Relaxed structures: TaRh5Ga4

In TaRh5Ga4, one Ga atom in 16 (site 2 of 2) was replaced by Cd or In. All runs used one cell of 40 atoms, in which the atoms and the lattice relaxed.

Cd substituting for Ga (site 2 of 2) in TaRh5Ga4 (P4/mmm), 1 in 16, relaxed in r2SCAN:
{"group": "I4mm", "cell": {"a": 5.893, "c": 32.342}, "sites": [["Cd", "2a", 0, 0, 0.2023], ["Ga", "2a", 0, 0, 0.1061], ["Ga", "2a", 0, 0, 0.2975], ["Ga", "2a", 0, 0, 0.3948], ["Ga", "2a", 0, 0, 0.6038], ["Ga", "2a", 0, 0, 0.7022], ["Ga", "2a", 0, 0, 0.7996], ["Ga", "2a", 0, 0, 0.8947], ["Ga", "4b", 0, 0.5, 0.1047], ["Ga", "4b", 0, 0.5, 0.202], ["Ga", "4b", 0, 0.5, 0.2987], ["Ga", "4b", 0, 0.5, 0.3948], ["Rh", "8c", 0.2436, 0.2436, 0.6529], ["Rh", "8c", 0.244, 0.244, 0.7522], ["Rh", "8c", 0.2488, 0.2488, 0.058], ["Rh", "8c", 0.2492, 0.2492, 0.3457], ["Rh", "8c", 0.25, 0.25, 0.4412], ["Ta", "2a", 0, 0, 0.4999], ["Ta", "2a", 0, 0, 0.9996], ["Ta", "4b", 0, 0.5, 0.4997]]}

In substituting for Ga (site 2 of 2) in TaRh5Ga4 (P4/mmm), 1 in 16, relaxed in r2SCAN:
{"group": "I4mm", "cell": {"a": 5.878, "c": 32.567}, "sites": [["Ga", "2a", 0, 0, 0.1049], ["Ga", "2a", 0, 0, 0.2985], ["Ga", "2a", 0, 0, 0.3951], ["Ga", "2a", 0, 0, 0.6033], ["Ga", "2a", 0, 0, 0.7021], ["Ga", "2a", 0, 0, 0.8001], ["Ga", "2a", 0, 0, 0.895], ["Ga", "4b", 0, 0.5, 0.1042], ["Ga", "4b", 0, 0.5, 0.2019], ["Ga", "4b", 0, 0.5, 0.2991], ["Ga", "4b", 0, 0.5, 0.395], ["In", "2a", 0, 0, 0.2021], ["Rh", "8c", 0.2447, 0.2447, 0.6527], ["Rh", "8c", 0.2451, 0.2451, 0.7522], ["Rh", "8c", 0.2491, 0.2491, 0.0577], ["Rh", "8c", 0.2493, 0.2493, 0.3461], ["Rh", "8c", 0.25, 0.25, 0.9413], ["Ta", "2a", 0, 0, 0.4997], ["Ta", "2a", 0, 0, 0.9994], ["Ta", "4b", 0, 0.5, 0.4996]]}
